Relaxed structures: CdS

One point defect at a time was put into CdS: S vacancy; Cd vacancy; Cd interstitial. The perfect cell has 32 atoms. Its lattice was held, and the atoms relaxed.

A neutral S vacancy in CdS (F-43m), 32-atom cell, relaxed in PBE (VASP):
{"group": "R3m", "cell": {"a": 16.779, "c": 10.275}, "sites": [["Cd", "3a", 0, 0, 0.5423], ["Cd", "9b", 0.0004, 0.5002, 0.5041], ["Cd", "9b", 0.065, 0.13, 0.1717], ["Cd", "9b", 0.1689, 0.0845, 0.8356], ["Cd", "18c", 0.0802, 0.4118, 0.1607], ["S", "9b", 0.0027, 0.5014, 0.2504], ["S", "9b", 0.0824, 0.1649, 0.9193], ["S", "9b", 0.1703, 0.0852, 0.5823], ["S", "18c", 0.0022, 0.2429, 0.2448]]}

A neutral Cd vacancy in CdS (F-43m), 32-atom cell, spin-polarized, relaxed in PBE (VASP):
{"group": "I-43m", "cell": {"a": 11.864}, "sites": [["Cd", "6b", 0, 0, 0.5], ["Cd", "24g", 0.0027, 0.2465, 0.2465], ["S", "8c", 0.1214, 0.1214, 0.1214], ["S", "24g", 0.1251, 0.3744, 0.3744]]}

A neutral Cd interstitial in CdS (F-43m), 32-atom cell, relaxed in PBE (VASP):
{"group": "I-43m", "cell": {"a": 11.864}, "sites": [["Cd", "2a", 0, 0, 0], ["Cd", "8c", 0.2417, 0.2417, 0.2417], ["Cd", "12d", 0, 0.25, 0.5], ["Cd", "12e", 0, 0, 0.2557], ["S", "8c", 0.1345, 0.1345, 0.8655], ["S", "24g", 0.1231, 0.3761, 0.6239]]}
